Relaxed structures: BaB2S4

Biaxial strain was applied to BaB2S4 in the (100) plane. Positive strain is tensile. The atoms and the rest of the lattice relaxed, so that the only stress is the imposed one.

BaB2S4 (Cc), relaxed in PBEsol (Quantum ESPRESSO):
{"group": "Cc", "cell": {"a": 6.631, "b": 15.596, "c": 6.001, "beta": 110.79}, "sites": [["B", "4a", 0.2355, 0.366, 0.8731], ["B", "4a", 0.4725, 0.0198, 0.5581], ["Ba", "4a", 0.0447, 0.1544, 0.9595], ["S", "4a", 0.066, 0.3628, 0.055], ["S", "4a", 0.2334, 0.4517, 0.6687], ["S", "4a", 0.2918, 0.013, 0.743], ["S", "4a", 0.4317, 0.2826, 0.9247]]}

BaB2S4 (Cc), -1.2% biaxial strain in the (100) plane, relaxed in PBEsol (Quantum ESPRESSO):
{"group": "Cc", "cell": {"a": 6.716, "b": 15.418, "c": 5.927, "beta": 110.77}, "sites": [["B", "4a", 0.2346, 0.3647, 0.8723], ["B", "4a", 0.4746, 0.0204, 0.5582], ["Ba", "4a", 0.0421, 0.1532, 0.9599], ["S", "4a", 0.0656, 0.3609, 0.0542], ["S", "4a", 0.2342, 0.4528, 0.6703], ["S", "4a", 0.2957, 0.0143, 0.7436], ["S", "4a", 0.4288, 0.2808, 0.9236]]}

BaB2S4 (Cc), +1.2% biaxial strain in the (100) plane, relaxed in PBEsol (Quantum ESPRESSO):
{"group": "Cc", "cell": {"a": 6.551, "b": 15.792, "c": 6.071, "beta": 110.88}, "sites": [["B", "4a", 0.2361, 0.3672, 0.8739], ["B", "4a", 0.4705, 0.019, 0.5578], ["Ba", "4a", 0.048, 0.1555, 0.9596], ["S", "4a", 0.0668, 0.365, 0.0563], ["S", "4a", 0.2321, 0.4504, 0.6666], ["S", "4a", 0.2879, 0.0119, 0.742], ["S", "4a", 0.434, 0.2844, 0.9258]]}

BaB2S4 (Cc), +2.4% biaxial strain in the (100) plane, relaxed in PBEsol (Quantum ESPRESSO):
{"group": "Cc", "cell": {"a": 6.474, "b": 15.98, "c": 6.143, "beta": 110.94}, "sites": [["B", "4a", 0.2368, 0.3683, 0.8749], ["B", "4a", 0.4684, 0.0182, 0.5575], ["Ba", "4a", 0.0521, 0.1564, 0.9597], ["S", "4a", 0.0687, 0.3673, 0.0587], ["S", "4a", 0.2293, 0.4483, 0.663], ["S", "4a", 0.2838, 0.0107, 0.7411], ["S", "4a", 0.4363, 0.2859, 0.9272]]}

BaB2S4 (Cc), +2.4% biaxial strain in the (100) plane, other dimensions held, relaxed in PBEsol (Quantum ESPRESSO):
{"group": "Cc", "cell": {"a": 6.655, "b": 15.98, "c": 6.143, "beta": 111.21}, "sites": [["B", "4a", 0.2339, 0.368, 0.8746], ["B", "4a", 0.4733, 0.0184, 0.5582], ["Ba", "4a", 0.0482, 0.1545, 0.9579], ["S", "4a", 0.0707, 0.367, 0.0586], ["S", "4a", 0.2297, 0.4492, 0.6663], ["S", "4a", 0.2931, 0.0112, 0.7416], ["S", "4a", 0.4266, 0.2852, 0.9249]]}
